Relaxed structures: Sc2C

In Sc2C, every Sc atom was replaced by V or Nb. Each began in the structure of Sc2C, and the atoms and the lattice relaxed within its symmetry.

Sc2C (P-3m1), relaxed in PBEsol (VASP):
{"group": "P-3m1", "cell": {"a": 3.291, "c": 5.627}, "sites": [["C", "1b", 0, 0, 0.5], ["Sc", "2d", "1/3", "2/3", 0.2826]]}

V2C (P-3m1), relaxed in PBEsol (VASP):
{"group": "P-3m1", "cell": {"a": 2.861, "c": 4.48}, "sites": [["C", "1b", 0, 0, 0.5], ["V", "2d", "1/3", "2/3", 0.246]]}

Nb2C (P-3m1), held on the lattice of Sc2C, relaxed in PBEsol (VASP):
{"group": "P-3m1", "cell": {"a": 3.291, "c": 5.627}, "sites": [["C", "1b", 0, 0, 0.5], ["Nb", "2d", "1/3", "2/3", 0.2881]]}

Nb2C (P-3m1), held on the lattice of Sc2C, relaxed in PBE (GPAW):
{"group": "P-3m1", "cell": {"a": 3.322, "c": 5.66}, "sites": [["C", "1b", 0, 0, 0.5], ["Nb", "2d", "1/3", "2/3", 0.2924]]}
